Trigonal CaScAu2Ge2 from first principles

CaScAu2Ge2 was derived from CaScCu2Ge2 (P-3m1) by replacing Cu by Au.

Structure relaxed by r2SCAN in the program VASP. Also run on that structure: the hybrid HSE06 (VASP). Relaxed separately: PBEsol (GPAW) and the machine-learned potential MACE-MPA-0.

Computing times, on virtual CPUs of a shared Intel Xeon server
Method | k-points | One run
r2SCAN (VASP) | 11×11×6 | not given
r2SCAN (GPAW) | 11×11×6 | 2.5 min on 8 CPUs
PBEsol (GPAW) | 11×11×6 | 3.8 min on 2 CPUs
SCAN (VASP) | 11×11×6 | not given
r2SCAN-L (VASP) | 11×11×6 | not given
HSE06 (VASP) | 10×10×6 | not given
MACE-MPA-0 | n/a | under 1 s on 1 CPU
One run is the wall time to compute the 6-atom cell from scratch, at fixed geometry with those k-points, plus any analysis of its bands, orbitals and charges, which differs between methods. HSE06 (VASP) takes its exact exchange from every second k-point along each axis.

A machine-learned potential finds that this structure, once disturbed, distorts and gains at least 23 meV per atom. HSE06 tends to make a metal's bands too wide and its moments too large, so a GGA is often nearer to measurement. The density of states is a broadened average over interpolated bands, and can be 20% or more from the value at the Fermi level itself.

{"space_group": "P-3m1 (No. 164)", "abc_angstrom": [4.416, 4.416, 7.225], "angles": [90, 90, 120], "sites": [["Ca", "1a", 0, 0, 0], ["Sc", "1b", 0, 0, 0.5], ["Au", "2d", 0.3333, 0.6667, 0.2906], ["Ge", "2d", 0.6667, 0.3333, 0.28]]}

At 0 K, MACE-MPA-0 finds no imaginary vibration in a supercell of 24 atoms.

Formation energy (eV/atom): r2SCAN gives −0.741, PBEsol gives −0.738, MACE-MPA-0 gives −0.695
Volume per atom (Å³): r2SCAN gives 20.33, PBEsol gives 19.86, MACE-MPA-0 gives 20.40
Bulk modulus (GPa): MACE-MPA-0 gives 71
Density of states at E_F (states/eV per atom): r2SCAN gives 0.44, HSE06 gives 0.35, PBEsol gives 0.39

It has no band gap in r2SCAN, and the states at the Fermi level are mainly Ge p, Sc d and Au d. It has none in HSE06 either.